Relaxed structures: RuRhAl

One point defect at a time was put into RuRhAl: Rh vacancy; Ru vacancy; Rh-on-Ru antisite. The perfect cell has 27 atoms. Its lattice was held, and the atoms relaxed.

A neutral Rh vacancy in RuRhAl (I4mm), 27-atom cell, relaxed in PBE (VASP):
{"group": "I4mm", "cell": {"a": 8.656, "c": 9.937}, "sites": [["Al", "2a", 0, 0, 0.3405], ["Al", "8c", 0.1611, 0.1611, 0.8233], ["Al", "8d", 0, 0.3337, 0.3368], ["Rh", "8c", 0.1664, 0.1664, 0.1784], ["Rh", "8d", 0, 0.3382, 0.6745], ["Ru", "2a", 0, 0, 0.9967], ["Ru", "8c", 0.1699, 0.1699, 0.4936], ["Ru", "8d", 0, 0.3262, 0.99]]}

A neutral Ru vacancy in RuRhAl (I4mm), 27-atom cell, relaxed in PBE (VASP):
{"group": "I4mm", "cell": {"a": 8.656, "c": 9.937}, "sites": [["Al", "2a", 0, 0, 0.3181], ["Al", "8c", 0.1619, 0.1619, 0.8468], ["Al", "8d", 0, 0.331, 0.3247], ["Rh", "2a", 0, 0, 0.6748], ["Rh", "8c", 0.1717, 0.1717, 0.1706], ["Rh", "8d", 0, 0.3237, 0.68], ["Ru", "8c", 0.1635, 0.1635, 0.4894], ["Ru", "8d", 0, 0.3467, 0.9925]]}

A neutral Rh-on-Ru antisite in RuRhAl (I4mm), 27-atom cell, relaxed in PBE (VASP):
{"group": "I4mm", "cell": {"a": 8.656, "c": 9.937}, "sites": [["Al", "2a", 0, 0, 0.3275], ["Al", "8c", 0.1654, 0.1654, 0.8362], ["Al", "8d", 0, 0.333, 0.3306], ["Rh", "2a", 0, 0, 0.6728], ["Rh", "2a", 0, 0, 0.9861], ["Rh", "8c", 0.1703, 0.1703, 0.1774], ["Rh", "8d", 0, 0.3305, 0.6769], ["Ru", "8c", 0.1661, 0.1661, 0.4899], ["Ru", "8d", 0, 0.3398, 0.9924]]}
